Relaxed structures: TaAl3

In TaAl3, one Ta atom in 9 was replaced by Zr, Nb or W. All runs used one cell of 36 atoms, in which the atoms and the lattice relaxed.

TaAl3 (I4/mmm), relaxed in r2SCAN+SOC:
{"group": "I4/mmm", "cell": {"a": 3.835, "c": 8.501}, "sites": [["Al", "2b", 0, 0, 0.5], ["Al", "4d", 0, 0.5, 0.25], ["Ta", "2a", 0, 0, 0]]}

Zr substituting for Ta in TaAl3 (I4/mmm), 1 in 9, relaxed in r2SCAN:
{"group": "I4/mmm", "cell": {"a": 11.536, "c": 8.558}, "sites": [["Al", "2b", 0, 0, 0.5], ["Al", "4d", 0, 0.5, 0.25], ["Al", "8h", 0.1681, 0.1681, 0], ["Al", "8j", 0, 0.3333, 0.5], ["Al", "16k", 0.1666, 0.3334, 0.25], ["Al", "16n", 0, 0.1678, 0.2519], ["Ta", "8h", 0.1669, 0.1669, 0.5], ["Ta", "8i", 0, 0.3336, 0], ["Zr", "2a", 0, 0, 0]]}

Zr substituting for Ta in TaAl3 (I4/mmm), 1 in 9, relaxed in PBEsol:
{"group": "I4/mmm", "cell": {"a": 11.515, "c": 8.552}, "sites": [["Al", "2b", 0, 0, 0.5], ["Al", "4d", 0, 0.5, 0.25], ["Al", "8h", 0.1679, 0.1679, 0], ["Al", "8j", 0, 0.3333, 0.5], ["Al", "16k", 0.1666, 0.3334, 0.25], ["Al", "16n", 0, 0.1678, 0.2518], ["Ta", "8h", 0.1669, 0.1669, 0.5], ["Ta", "8i", 0, 0.3336, 0], ["Zr", "2a", 0, 0, 0]]}

Zr substituting for Ta in TaAl3 (I4/mmm), 1 in 9, relaxed in r2SCAN+SOC:
{"group": "I4/mmm", "cell": {"a": 11.536, "c": 8.554}, "sites": [["Al", "2b", 0, 0, 0.5], ["Al", "4d", 0, 0.5, 0.25], ["Al", "8h", 0.168, 0.168, 0], ["Al", "8j", 0, 0.3333, 0.5], ["Al", "16k", 0.1666, 0.3334, 0.25], ["Al", "16n", 0, 0.1678, 0.2519], ["Ta", "8h", 0.1669, 0.1669, 0.5], ["Ta", "8i", 0, 0.3337, 0], ["Zr", "2a", 0, 0, 0]]}

Nb substituting for Ta in TaAl3 (I4/mmm), 1 in 9, relaxed in r2SCAN:
{"group": "I4/mmm", "cell": {"a": 11.506, "c": 8.513}, "sites": [["Al", "2b", 0, 0, 0.5], ["Al", "4d", 0, 0.5, 0.25], ["Al", "8h", 0.1665, 0.1665, 0], ["Al", "8j", 0, 0.3334, 0.5], ["Al", "16k", 0.1667, 0.3333, 0.25], ["Al", "16n", 0, 0.1669, 0.2504], ["Nb", "2a", 0, 0, 0], ["Ta", "8h", 0.1667, 0.1667, 0.5], ["Ta", "8i", 0, 0.3332, 0]]}

Nb substituting for Ta in TaAl3 (I4/mmm), 1 in 9, relaxed in PBEsol:
{"group": "I4/mmm", "cell": {"a": 11.486, "c": 8.508}, "sites": [["Al", "2b", 0, 0, 0.5], ["Al", "4d", 0, 0.5, 0.25], ["Al", "8h", 0.1664, 0.1664, 0], ["Al", "8j", 0, 0.3334, 0.5], ["Al", "16k", 0.1667, 0.3333, 0.25], ["Al", "16n", 0, 0.1668, 0.2504], ["Nb", "2a", 0, 0, 0], ["Ta", "8h", 0.1667, 0.1667, 0.5], ["Ta", "8i", 0, 0.3331, 0]]}

Nb substituting for Ta in TaAl3 (I4/mmm), 1 in 9, relaxed in r2SCAN+SOC:
{"group": "I4/mmm", "cell": {"a": 11.505, "c": 8.509}, "sites": [["Al", "2b", 0, 0, 0.5], ["Al", "4d", 0, 0.5, 0.25], ["Al", "8h", 0.1665, 0.1665, 0], ["Al", "8j", 0, 0.3333, 0.5], ["Al", "16k", 0.1667, 0.3333, 0.25], ["Al", "16n", 0, 0.1669, 0.2504], ["Nb", "2a", 0, 0, 0], ["Ta", "8h", 0.1667, 0.1667, 0.5], ["Ta", "8i", 0, 0.3332, 0]]}

W substituting for Ta in TaAl3 (I4/mmm), 1 in 9, relaxed in r2SCAN:
{"group": "I4/mmm", "cell": {"a": 11.492, "c": 8.474}, "sites": [["Al", "2b", 0, 0, 0.5], ["Al", "4d", 0, 0.5, 0.25], ["Al", "8h", 0.1658, 0.1658, 0], ["Al", "8j", 0, 0.3334, 0.5], ["Al", "16k", 0.1668, 0.3332, 0.25], ["Al", "16n", 0, 0.1665, 0.2499], ["Ta", "8h", 0.1664, 0.1664, 0.5], ["Ta", "8i", 0, 0.3325, 0], ["W", "2a", 0, 0, 0]]}

W substituting for Ta in TaAl3 (I4/mmm), 1 in 9, relaxed in PBEsol:
{"group": "I4/mmm", "cell": {"a": 11.476, "c": 8.469}, "sites": [["Al", "2b", 0, 0, 0.5], ["Al", "4d", 0, 0.5, 0.25], ["Al", "8h", 0.1657, 0.1657, 0], ["Al", "8j", 0, 0.3334, 0.5], ["Al", "16k", 0.1668, 0.3332, 0.25], ["Al", "16n", 0, 0.1665, 0.2498], ["Ta", "8h", 0.1664, 0.1664, 0.5], ["Ta", "8i", 0, 0.3327, 0], ["W", "2a", 0, 0, 0]]}

W substituting for Ta in TaAl3 (I4/mmm), 1 in 9, relaxed in r2SCAN+SOC:
{"group": "I4/mmm", "cell": {"a": 11.491, "c": 8.468}, "sites": [["Al", "2b", 0, 0, 0.5], ["Al", "4d", 0, 0.5, 0.25], ["Al", "8h", 0.1658, 0.1658, 0], ["Al", "8j", 0, 0.3335, 0.5], ["Al", "16k", 0.1668, 0.3332, 0.25], ["Al", "16n", 0, 0.1665, 0.2499], ["Ta", "8h", 0.1664, 0.1664, 0.5], ["Ta", "8i", 0, 0.3325, 0], ["W", "2a", 0, 0, 0]]}
